Crystal record: MgZn3S2Te2 (C2)

This crystal was built from Mg2STe (I-42d) by replacing 75% of the Mg by Zn in an ordered pattern.

How was it computed?
The geometry is from r2SCAN (our DFT code, 500 eV cutoff) under symmetry constraints. Single-point runs followed with the hybrid HSE06 (VASP). Values from PBEsol (our DFT code) follow a separate relaxation.

Computing times, on virtual CPUs of a shared AMD EPYC server
Method | k-points | One run
r2SCAN (our DFT code) | 6×6×6 | 1.9 min on 1 CPU
PBEsol (our DFT code) | 6×6×6 | 77 s on 1 CPU
GLLB-SC (GPAW) | 6×6×6 | not given
HSE06 (VASP) | 3×3×3 | not given
One run is the wall time to compute the 8-atom cell from scratch, at fixed geometry with those k-points, plus any analysis of its bands, orbitals and charges, which differs between methods.

Spin-orbit coupling is left out of the properties listed below, though the crystal holds Te.

What does the calculation predict?
Band gap (eV): r2SCAN gives 2.21, HSE06 gives 2.66, PBEsol gives 1.63
Volume per atom (Å³): r2SCAN gives 24.66, PBEsol gives 24.18
Mean static permittivity: r2SCAN gives 9.3, PBEsol gives 10.0
Bulk modulus (GPa): PBEsol gives 57
Harmonic-mean electron mass (m_e): r2SCAN gives 0.168, PBEsol gives 0.138

In r2SCAN the gap is direct; the valence edge is mainly Te p and S p.

What is known of its stability?
At 0 K, r2SCAN finds no imaginary vibration at the zone centre. Its r2SCAN energy of mixing from Mg2STe and Zn2STe in the I-42d structure is +9 meV/atom.

Where are the atoms?
The crystal is monoclinic (C2). Its primitive cell in JSON:
{"lattice_angstrom": [[-2.8842, 2.9093, 5.7835], [2.9582, -2.9093, 5.8212], [2.8842, 2.9093, -5.7835]], "species": ["Zn", "Zn", "Zn", "Mg", "S", "S", "Te", "Te"], "fractional": [[0.5861, 0.625, 0.4611], [0.3738, 0.8368, 0.9609], [0.8741, 0.4132, 0.037], [0.1764, 0.125, 0.5514], [0.2507, 0.7351, 0.4951], [0.51, 0.5149, 0.0156], [0.7377, 0.2538, 0.495], [0.9912, 0.9962, 0.9839]]}